Computed properties of Sn4S7Te (Pm)

The starting structure is that of SnS2 (P6_3mc), with 1/8 of the S replaced by Te in one ordered arrangement.

The geometry is from r2SCAN+D3(BJ) (our DFT code, 500 eV cutoff) under symmetry constraints. Values from rVV10 (our DFT code) and the hybrid HSE06+D3(BJ) (our DFT code) follow a separate relaxation.

Computing times, on virtual CPUs of a shared AMD EPYC server
Method | k-points | One run
r2SCAN+D3(BJ) (our DFT code) | 5×8×3 | 2.4 min on 1 CPU
r2SCAN+D3(BJ) (VASP) | 5×8×3 | not given
rVV10 (our DFT code) | 5×8×3 | 93 s on 1 CPU
MS1 (VASP) | 5×8×3 | not given
r2SCAN+rVV10 (our DFT code) | 5×8×3 | 78 s on 1 CPU
HSE06+D3(BJ) (our DFT code) | 5×8×3 | 87 s on 6 CPUs
One run is the wall time to compute the 12-atom cell from scratch, at fixed geometry with those k-points, plus any analysis of its bands, orbitals and charges, which differs between methods.

The formation energy's elemental references include the S8 molecule. HSE06+D3(BJ) (our DFT code): In tests on layered crystals, this functional made a layer's own lattice about 1% too small, and put the layers about 3% too close. HSE06+D3(BJ) tends to make a metal's bands too wide and its moments too large, so a GGA is often nearer to measurement. The density of states is a broadened average over interpolated bands, and can be 20% or more from the value at the Fermi level itself.

data_Sn4S7Te
_symmetry_space_group_name_H-M 'Pm'
_symmetry_Int_Tables_number 6
_cell_length_a 6.423
_cell_length_b 3.72
_cell_length_c 12.212
_cell_angle_alpha 90
_cell_angle_beta 90.07
_cell_angle_gamma 90
loop_
_atom_site_label
_atom_site_fract_x
_atom_site_fract_y
_atom_site_fract_z
S1 0.8327 0.5 0.2451
S2 0.6646 0 0.7626
S3 0.9991 0 0.9993
S4 0.3345 0 0.2429
S5 0.1689 0.5 0.7638
S6 0.5018 0.5 0.0002
S7 0.4959 0.5 0.481
Sn1 0.6633 0 0.3647
Sn2 0.8333 0.5 0.8808
Sn3 0.1702 0.5 0.3611
Sn4 0.334 0 0.8829
Te1 0.0017 0 0.5157

Formation energy (eV/atom): r2SCAN+D3(BJ) gives −0.513, rVV10 gives −0.420, HSE06+D3(BJ) gives −0.534
Bulk modulus (GPa): rVV10 gives 34
Density of states within 0.4 eV of E_F (states/eV per atom): r2SCAN+D3(BJ) gives 0.08, rVV10 gives 0.16, HSE06+D3(BJ) gives 0.03
Shear modulus (GPa): rVV10 gives 18

At 0 K, rVV10 finds no imaginary vibration at the zone centre.